Relaxed structures: Cd4Hg2SSe5

One point defect at a time was put into Cd4Hg2SSe5: Cd vacancy (site 1 of 4); Cd vacancy (site 3 of 4); S interstitial. The perfect cell has 36 atoms. Its lattice was held, and the atoms relaxed.

Cd4Hg2SSe5 (Cm), relaxed in r2SCAN:
{"group": "Cm", "cell": {"a": 15.958, "b": 4.324, "c": 10.278, "beta": 105.37}, "sites": [["Cd", "2a", 0.0551, 0.5, 0.123], ["Cd", "2a", 0.2185, 0, 0.4385], ["Cd", "2a", 0.3883, 0.5, 0.7763], ["Cd", "2a", 0.4483, 0.5, 0.3831], ["Hg", "2a", 0.1112, 0.5, 0.7245], ["Hg", "2a", 0.2783, 0, 0.0545], ["S", "2a", 0.0703, 0, 0.2634], ["Se", "2a", 0.0129, 0, 0.6489], ["Se", "2a", 0.1782, 0.5, 0.9907], ["Se", "2a", 0.2357, 0.5, 0.5932], ["Se", "2a", 0.3494, 0, 0.321], ["Se", "2a", 0.4056, 0, 0.9312]]}

Cd4Hg2SSe5 (Cm), relaxed in PBE:
{"group": "Cm", "cell": {"a": 16.131, "b": 4.368, "c": 10.392, "beta": 105.42}, "sites": [["Cd", "2a", 0.0552, 0.5, 0.1228], ["Cd", "2a", 0.2188, 0, 0.4387], ["Cd", "2a", 0.3884, 0.5, 0.7769], ["Cd", "2a", 0.4487, 0.5, 0.3827], ["Hg", "2a", 0.1106, 0.5, 0.7233], ["Hg", "2a", 0.2779, 0, 0.0554], ["S", "2a", 0.0706, 0, 0.2636], ["Se", "2a", 0.0125, 0, 0.6486], ["Se", "2a", 0.178, 0.5, 0.9899], ["Se", "2a", 0.2359, 0.5, 0.5933], ["Se", "2a", 0.3497, 0, 0.3214], ["Se", "2a", 0.4054, 0, 0.9317]]}

A neutral Cd vacancy (site 1 of 4) in Cd4Hg2SSe5 (Cm), 36-atom cell, relaxed in r2SCAN:
35
Lattice="-7.979 6.4858 0.0033 7.979 6.4858 -0.0033 2.7202 0 -9.9116" pbc="T T T"
Hg 7.157 4.335 -9.463
Hg 7.157 8.636 -9.463
Hg -1.063 6.486 -9.399
Cd 3.206 2.167 -8.727
Cd 3.241 6.486 -8.67
Cd 3.206 10.804 -8.727
S 3.105 4.317 -7.279
S -4.862 6.486 -7.282
S 3.105 8.654 -7.279
Se -0.578 2.147 -6.751
Se -0.578 10.824 -6.751
Se -0.561 6.486 -6.748
Cd 0.825 4.305 -6.078
Cd 0.825 8.667 -6.078
Cd 8.849 6.486 -6.029
Cd -2.956 6.486 -5.56
Cd 4.991 4.391 -5.525
Cd 4.991 8.581 -5.525
Se -3.107 4.317 -4.006
Se -3.107 8.655 -4.006
Se 5.057 6.486 -3.922
Se 1.186 4.345 -3.436
Se 8.89 6.486 -3.373
Se 1.186 8.627 -3.436
Hg 2.463 2.031 -2.833
Hg 2.728 6.486 -2.785
Hg 2.463 10.941 -2.833
Cd -1.172 4.261 -2.14
Cd -1.172 8.711 -2.14
Se -1.275 2.004 -0.782
Se -1.275 10.968 -0.782
Se -1.356 6.486 -0.662
Se -5.116 4.28 -0.131
Se 2.866 6.486 -0.084
Se -5.116 8.692 -0.131

A neutral Cd vacancy (site 1 of 4) in Cd4Hg2SSe5 (Cm), 36-atom cell, relaxed in PBE:
35
Lattice="-8.0656 6.5523 0.0074 8.0656 6.5523 -0.0074 2.7548 0 -10.0206" pbc="T T T"
Hg 7.233 4.373 -9.551
Hg 7.233 8.732 -9.551
Hg -1.061 6.552 -9.486
Cd 3.249 2.195 -8.823
Cd 3.293 6.552 -8.775
Cd 3.249 10.909 -8.823
S 3.142 4.366 -7.362
S -4.908 6.552 -7.364
S 3.142 8.738 -7.362
Se -0.579 2.168 -6.815
Se -0.565 6.552 -6.812
Se -0.579 10.936 -6.815
Cd 0.842 4.35 -6.149
Cd 8.96 6.552 -6.104
Cd 0.842 8.755 -6.149
Cd 5.044 4.434 -5.594
Cd -2.992 6.552 -5.62
Cd 5.044 8.67 -5.594
Se -3.137 4.361 -4.053
Se -3.137 8.744 -4.053
Se 5.095 6.552 -3.983
Se 1.193 4.384 -3.479
Se 1.193 8.72 -3.479
Se 0.941 0 -3.419
Hg 2.496 2.06 -2.863
Hg 2.496 11.044 -2.863
Hg 2.742 6.552 -2.828
Cd -1.186 4.31 -2.163
Cd -1.186 8.795 -2.163
Se -1.294 2.044 -0.775
Se -1.294 11.06 -0.775
Se -1.368 6.552 -0.666
Se -5.173 4.331 -0.128
Se 2.906 6.552 -0.095
Se -5.173 8.773 -0.128

A neutral Cd vacancy (site 3 of 4) in Cd4Hg2SSe5 (Cm), 36-atom cell, relaxed in r2SCAN:
35
Lattice="-7.979 6.4858 0.0033 7.979 6.4858 -0.0033 2.7202 0 -9.9116" pbc="T T T"
Hg -0.997 6.545 -9.335
Hg 6.982 8.589 -9.339
Hg 7.086 4.324 -9.166
Cd 3.245 2.235 -8.658
Cd 3.245 6.413 -8.658
Cd 3.283 10.81 -8.705
S 3.121 4.324 -7.274
S -4.844 6.495 -7.315
S 3.135 8.638 -7.318
Se -0.559 2.143 -6.703
Se -0.559 6.505 -6.703
Se -0.698 10.81 -6.575
Cd 8.83 6.403 -6.152
Cd 0.904 4.324 -6.134
Cd 0.851 8.731 -6.149
Cd -2.987 6.565 -5.524
Cd 4.992 8.568 -5.528
Se 4.913 6.315 -4.147
Se -3.066 8.818 -4.144
Se -3.141 4.324 -4.046
Se -6.804 6.534 -3.466
Se 1.175 8.6 -3.469
Se 1.138 4.324 -3.45
Hg 2.703 2.199 -2.814
Hg 2.703 6.449 -2.814
Hg 2.474 10.81 -2.752
Cd 6.739 6.488 -2.266
Cd -1.24 8.646 -2.263
Cd -1.224 4.324 -2.199
Se -1.351 2.145 -0.681
Se -1.351 6.503 -0.681
Se -1.332 10.81 -0.684
Se -5.078 4.324 -0.105
Se 2.865 6.435 -0.12
Se -5.114 8.699 -0.117

A neutral Cd vacancy (site 3 of 4) in Cd4Hg2SSe5 (Cm), 36-atom cell, relaxed in PBE:
35
Lattice="-8.0656 6.5523 0.0074 8.0656 6.5523 -0.0074 2.7548 0 -10.0206" pbc="T T T"
Hg -1.001 6.604 -9.433
Hg 7.064 8.685 -9.441
Hg 7.165 4.368 -9.276
Cd 3.282 2.256 -8.761
Cd 3.282 6.48 -8.761
Cd 3.323 10.92 -8.797
S 3.13 4.368 -7.377
S -4.888 6.564 -7.39
S 3.177 8.724 -7.398
Se -0.564 2.158 -6.774
Se -0.564 6.578 -6.774
Se -0.682 10.92 -6.653
Cd 0.904 4.368 -6.214
Cd 8.941 6.468 -6.227
Cd 0.875 8.821 -6.219
Cd -3.016 6.63 -5.581
Cd 5.05 8.659 -5.588
Se 4.965 6.398 -4.175
Se -3.1 8.89 -4.167
Se -3.167 4.368 -4.085
Se 1.16 4.368 -3.501
Se -6.882 6.593 -3.503
Se 1.184 8.696 -3.51
Hg 2.722 2.211 -2.84
Hg 2.722 6.525 -2.84
Hg 2.51 10.92 -2.786
Cd 6.818 6.556 -2.287
Cd -1.248 8.733 -2.279
Cd -1.22 4.368 -2.232
Se -1.368 2.172 -0.691
Se -1.368 6.564 -0.691
Se -1.343 10.92 -0.687
Se -5.14 4.368 -0.103
Se 2.896 6.505 -0.117
Se -5.169 8.784 -0.109

A neutral S interstitial in Cd4Hg2SSe5 (Cm), 36-atom cell, relaxed in r2SCAN:
37
Lattice="-7.979 6.4858 0.0033 7.979 6.4858 -0.0033 2.7202 0 -9.9116" pbc="T T T"
Hg 7.051 8.684 -9.56
Hg 6.998 4.393 -9.418
Hg -0.964 6.448 -9.394
Cd 3.225 6.535 -8.655
Cd 3.269 10.881 -8.671
Cd 3.302 2.185 -8.563
S 3.128 4.38 -7.289
S 3.061 8.714 -7.344
S -4.913 6.506 -7.234
Se -0.43 2.285 -6.925
Se -0.508 10.766 -6.795
Se -0.613 6.533 -6.741
Cd 0.859 4.434 -6.171
Cd 8.678 6.533 -6.095
Cd 0.853 8.647 -6.072
Cd 5.12 8.892 -5.903
Cd 5.057 4.209 -5.662
Cd -3.006 6.533 -5.527
S 5.511 6.578 -4.926
Se -3.146 4.32 -4.088
Se -3.188 8.693 -3.992
Se 1.03 4.058 -3.547
Se -6.831 6.347 -3.473
Se 1.122 8.438 -3.47
Se 4.654 7.122 -2.953
Hg 2.477 10.574 -2.818
Hg 2.486 1.941 -2.611
Hg 2.327 6.021 -2.646
Cd -1.191 8.624 -2.259
Cd -1.267 4.315 -2.231
Cd 7.015 6.448 -1.921
Se -1.327 6.471 -0.694
Se -1.184 2.248 -0.587
Se -1.31 10.706 -0.627
Se -5.146 4.337 -0.16
Se 2.818 6.521 -0.006
Se -5.1 8.654 -0.03

A neutral S interstitial in Cd4Hg2SSe5 (Cm), 36-atom cell, relaxed in PBE:
37
Lattice="-8.0656 6.5523 0.0074 8.0656 6.5523 -0.0074 2.7548 0 -10.0206" pbc="T T T"
Hg 7.129 8.759 -9.605
Hg 7.067 4.398 -9.495
Hg -0.965 6.51 -9.494
Cd 3.281 6.59 -8.77
Cd 3.31 10.985 -8.774
Cd 3.339 2.199 -8.683
S 3.159 4.411 -7.384
S 3.091 8.793 -7.44
S -4.958 6.569 -7.318
Se -0.446 2.292 -6.953
Se -0.604 6.592 -6.816
Se -0.519 10.878 -6.849
Cd 0.876 4.465 -6.244
Cd 8.799 6.585 -6.158
Cd 0.864 8.732 -6.15
Cd 5.144 8.957 -5.962
Cd 5.093 4.247 -5.731
Cd -3.029 6.579 -5.599
S 5.565 6.632 -4.986
Se -3.175 4.354 -4.134
Se -3.204 8.764 -4.049
Se 1.057 4.149 -3.583
Se -6.915 6.442 -3.493
Se 1.145 8.577 -3.516
Se 4.728 7.203 -2.994
Hg 2.514 10.741 -2.833
Hg 2.522 2.01 -2.679
Hg 2.336 6.166 -2.679
Cd -1.269 4.355 -2.26
Cd -1.191 8.715 -2.286
Cd 7.084 6.502 -1.925
Se -1.341 6.537 -0.71
Se -1.222 2.268 -0.596
Se -1.333 10.808 -0.623
Se -5.192 4.37 -0.144
Se 2.865 6.571 -0.012
Se -5.162 8.725 -0.048
